Tetragonal ScNi2Si3 from first principles

The starting structure is Materials Project mp-15605.

VASP relaxed the atoms and the lattice in PBE, with PBE PAW potentials (Si, Sc_sv, Ni_pv), a 520 eV cutoff, Gaussian smearing of 0.1 eV and 7×7×7 k-points along the computed cell's own vectors. The spins are collinear and spin–orbit coupling is left out, so no moment has an orbital part. An atom's moment is the part within a sphere round it, so the atoms' moments needn't add up to the cell's.

Computing times, on virtual CPUs of a shared Intel Xeon server
Method | k-points | Work | Runs | Total CPU time
PBE (VASP) | 7×7×7 | 1 cell of 12 atoms, relaxed | 5 | 2.3 h
A total includes any relaxation, mostly from another method's geometry, and further runs for band edges, spin states, other properties or references, whose cells and meshes can differ.

The PBE formation energy is against the pure elements, each relaxed by the same method, and has no fitted corrections. In a test on known compounds, such values lay typically 0.05 eV per atom from measured enthalpies, and over 0.18 in one case of ten. It doesn't show whether the crystal is stable against other compounds.

The crystal is tetragonal (I4/mmm). Its 12-atom cell in POSCAR format:
ScNi2Si3
1.0
0 -3.7989 0
-3.7989 0 0
1.8994 -1.8994 -11.8596
Si Sc Ni
6 2 4
Direct
0.45 0.05 0.1
0.95 0.55 0.1
0.55 0.95 0.9
0.3057 0.6943 0.3886
0.6943 0.3057 0.6114
0.05 0.45 0.9
0.8497 0.1503 0.3006
0.1503 0.8497 0.6994
0.25 0.25 0.5
0.75 0.75 0.5
0.4003 0.5997 0.1994
0.5997 0.4003 0.8006

Spin moments in μB, in the same order of atoms:
PBE: 0.00 0.00 0.00 0.00 0.00 0.00 0.00 0.00 0.00 0.00 0.00 0.00

Net spin moment of the 12-atom cell: PBE gives 0.00 μB
Formation energy: PBE gives −0.666 eV/atom
Volume: PBE gives 14.26 Å³ per atom

In PBE the state given has no atom with a moment of 0.1 μB or more, and no gap or one of under 0.1 eV. Its spins started with sizes of 1.5 μB on Ni. The crystal was first relaxed from a start with parallel spins, and two other patterns of signs were then tried at that geometry. Both ended with much the same moments as the first. An order that wasn't tried may lie lower. The relaxation kept the symmetry of the atoms and their starting spins. Any distortions of under 0.02 Å were then averaged out.